Crystal record: AlB2AsPSb (Cm)

AlB2AsPSb was modelled from GaB2P2Sb (P3m1; itself made from BP by substitution) by replacing Ga by Al, then replacing 50% of the P by As in an ordered pattern.

HSE06: hybrid DFT (our DFT code), gave the structure
r2SCAN: meta-GGA DFT (our DFT code), relaxed for itself
PET-OMAD-S: machine-learned potential, relaxed for itself

Computing times, on virtual CPUs of a shared AMD EPYC server
Method | k-points | One run
HSE06 (our DFT code) | 4×4×4 | 2.3 min on 2 CPUs
r2SCAN (our DFT code) | 7×7×7 | 4.5 min on 1 CPU
revTPSS (VASP) | 7×7×7 | not given
LMBJ (VASP) | 7×7×7 | not given
r2SCANh (our DFT code) | 4×4×4 | 3.9 min on 2 CPUs
PET-OMAD-S | n/a | under 1 s on 1 CPU
One run is the wall time to compute the 12-atom cell from scratch, at fixed geometry with those k-points, plus any analysis of its bands, orbitals and charges, which differs between methods. Semilocal runs correct the energies, forces and stresses of HSE06 (our DFT code) and r2SCANh (our DFT code) for a coarse k-mesh, and a single run's time leaves them out.

Spin-orbit coupling is left out of the properties listed below, though the crystal holds Sb. The formation energy's elemental references include orthorhombic P. The HSE06 k-mesh is coarse, which can put its gap about 0.05 eV off.

The crystal is monoclinic (Cm). Its primitive cell in POSCAR format:
AlB2AsPSb
1.0
1.8197 3.1518 0
5.4619 -3.1534 0.002
-3.6433 0.0023 -9.0801
B As P Al Sb
4 2 2 2 2
Direct
0.3326 0.0109 0.6652
0.8324 0.4877 0.6647
0.1677 0.5021 0.3353
0.6621 0.9941 0.3243
0.867 0.8689 0.734
0.0536 0.3883 0.1072
0.3662 0.3647 0.7325
0.5536 0.8854 0.1072
0.0023 0.9958 0.0047
0.4977 0.5041 0.9955
0.2072 0.8768 0.4145
0.7074 0.3712 0.4149

At 0 K, PBEsol in our DFT code finds no imaginary vibration at the zone centre.

Band gap (eV): HSE06 gives 0.99, r2SCAN gives 0.57
Formation energy (eV/atom): HSE06 gives −0.013, r2SCAN gives −0.013, PET-OMAD-S gives 0.064
Volume per atom (Å³): HSE06 gives 17.37, r2SCAN gives 17.53, PET-OMAD-S gives 17.27
Bulk modulus (GPa): HSE06 gives 105, r2SCAN gives 102, PET-OMAD-S gives 98

In HSE06 the gap is indirect. PBEsol in our DFT code disagrees on the band gap, giving 0.17 eV. LDA in the program GPAW disagrees on the band gap, giving 0.25 eV.